Triclinic PdPt7GeSi7 from first principles

PdPt7GeSi7 was modelled from Pt8GeSi7 (Pm; itself made from PtSi by substitution) by replacing 12.5% of the Pt by Pd in an ordered pattern.

How was it computed?
The geometry is from PBEsol (VASP, 500 eV cutoff). Values from the machine-learned potential PET-MAD-S 1.6 follow a separate relaxation.

Computing times, on virtual CPUs of a shared server
Method | k-points | One run
PBEsol (VASP) | 6×4×5 | 3.1 min on 8 CPUs
PET-MAD-S 1.6 | n/a | under 1 s on 1 CPU
One run is the wall time to compute the 16-atom cell from scratch, at fixed geometry with those k-points, plus any analysis of its bands, orbitals and charges, which differs between methods.

The density of states is a broadened average over interpolated bands, and can be 20% or more from the value at the Fermi level itself.

What does the calculation predict?
Formation energy (eV/atom): PBEsol gives −0.696, PET-MAD-S 1.6 gives −0.647
Volume per atom (Å³): PBEsol gives 15.01, PET-MAD-S 1.6 gives 15.25
Density of states within 0.4 eV of E_F (states/eV per atom): PBEsol gives 0.26

It has no band gap in PBEsol.

What is known of its stability?
At 0 K, PET-MAD-S 1.6 finds a vibration that is very soft or unstable.

Where are the atoms?
The crystal is triclinic (P1). Its primitive cell in extended XYZ format, in Å:
16
Lattice="5.5994 0.0012 0.0038 0.005 0.002 7.205 0.0084 -5.9531 -0.0017" pbc="T T T"
Si 3.811 -0.485 5.395
Si 1.801 -5.47 7.189
Si 1.018 -2.471 5.412
Si 4.607 -3.474 0.013
Si 3.806 -0.499 1.799
Si 1.801 -5.434 3.607
Si 1.007 -2.475 1.807
Ge 4.602 -3.491 3.611
Pd 2.803 -4.114 5.421
Pt 2.816 -1.83 7.189
Pt 0.035 -4.82 5.467
Pt 0.004 -1.167 0.014
Pt 2.776 -4.132 1.758
Pt 2.784 -1.794 3.593
Pt 0.011 -4.839 1.76
Pt 0.021 -1.106 3.615